Relaxed structures: GeSi3O8

One point defect at a time was put into GeSi3O8: O vacancy (site 1 of 3); O vacancy (site 3 of 3). The perfect cell has 24 atoms. Its lattice was held, and the atoms relaxed.

A neutral O vacancy (site 1 of 3) in GeSi3O8 (Cmmm), 24-atom cell, relaxed in PBE (Quantum ESPRESSO):
23
Lattice="0 -6.0529 0 -6.1061 0 0 3.0531 3.0264 -5.496" pbc="T T T"
Si -3.053 -0.045 -5.452
Si 0 2.922 -5.469
Si -3.053 -2.935 -4.175
O 0 -1.889 -4.208
O -3.053 -1.183 -4.169
O -3.053 1.243 -4.24
O 0 1.777 -4.178
Si 0 -0.068 -4.148
O -1.125 -0.038 -2.764
O 1.125 -0.038 -2.764
Ge 0 -3.055 -2.725
O -4.175 -3.049 -2.741
O -1.931 -3.049 -2.741
Ge -3.053 0.398 -2.539
Si -3.053 -2.874 -1.369
Si 0 -0.028 -1.395
O 0 -4.249 -1.318
O 0 -1.86 -1.297
O -3.053 -1.201 -1.286
O -4.209 -3.11 -0.041
O -1.897 -3.11 -0.041
O -4.905 0.017 -0.044
O -1.201 0.017 -0.044

A neutral O vacancy (site 3 of 3) in GeSi3O8 (Cmmm), 24-atom cell, relaxed in PBE (Quantum ESPRESSO):
{"group": "Imm2", "cell": {"a": 6.053, "b": 10.992, "c": 6.106}, "sites": [["Ge", "2a", 0, 0, 0.3869], ["Ge", "2b", 0, 0.5, 0.4997], ["O", "2a", 0, 0, 0.8649], ["O", "2b", 0, 0.5, 0.1897], ["O", "2b", 0, 0.5, 0.8179], ["O", "4d", 0, 0.2509, 0.1946], ["O", "4d", 0, 0.2509, 0.8073], ["O", "8e", 0.1975, 0.1288, 0.5021], ["O", "8e", 0.1981, 0.368, 0.508], ["Si", "4d", 0, 0.1339, 0.9923], ["Si", "4d", 0, 0.2457, 0.5092], ["Si", "4d", 0, 0.375, 0.0045]]}
